Trigonal In4Al3Sb2As5 from first principles

This crystal was modelled from In4Al3P2As5 (R3m; itself made from InAs by substitution) by replacing P by Sb.

We optimised the atoms and lattice with plane-wave r2SCAN in VASP, keeping the symmetry. For comparison we relaxed it with PBEsol (VASP) and the machine-learned potential PET-MAD-S 1.6.

Computing times, on virtual CPUs of a shared AMD EPYC server
Method | k-points | One run
r2SCAN (VASP) | 7×7×7 | 3.3 min on 16 CPUs
PBEsol (VASP) | 7×7×7 | 2.5 min on 12 CPUs
MS1 (VASP) | 7×7×7 | 5.7 min on 6 CPUs
HSE06 (VASP) | 4×4×4 | 46 min on 16 CPUs
PET-MAD-S 1.6 | n/a | under 1 s on 1 CPU
One run is the wall time to compute the 14-atom cell from scratch, at fixed geometry with those k-points, plus any analysis of its bands, orbitals and charges, which differs between methods. Semilocal runs correct the energies, forces and stresses of HSE06 (VASP) for a coarse k-mesh, and a single run's time leaves them out.

The crystal is trigonal (R3m). Its primitive cell in extended XYZ format, in Å:
14
Lattice="2.1409 3.7082 0 -2.1409 3.7082 0 0 -2.4721 24.5642" pbc="T T T"
Al 0 0 23.818
Al 0 2.472 20.207
Al 0 4.944 5.97
Sb 0 0 21.144
Sb 0 0 10.484
As 0 4.944 24.52
As 0 2.472 17.757
As 0 4.944 14.211
As 0 2.472 6.666
As 0 4.944 3.521
In 0 4.944 16.852
In 0 0 13.304
In 0 2.472 9.309
In 0 0 2.61

Method | Formation energy (eV/atom) | Volume per atom (Å³) | Bulk modulus (GPa)
r2SCAN | −0.372 | 27.86 | n/a
PBEsol | −0.194 | 27.66 | n/a
PET-MAD-S 1.6 | −0.368 | 27.79 | 56

It has no band gap in r2SCAN. The tight-binding model GFN1-xTB has no result, as it failed a test of convergence.

At 0 K, PET-MAD-S 1.6 finds no imaginary vibration in a supercell of 56 atoms.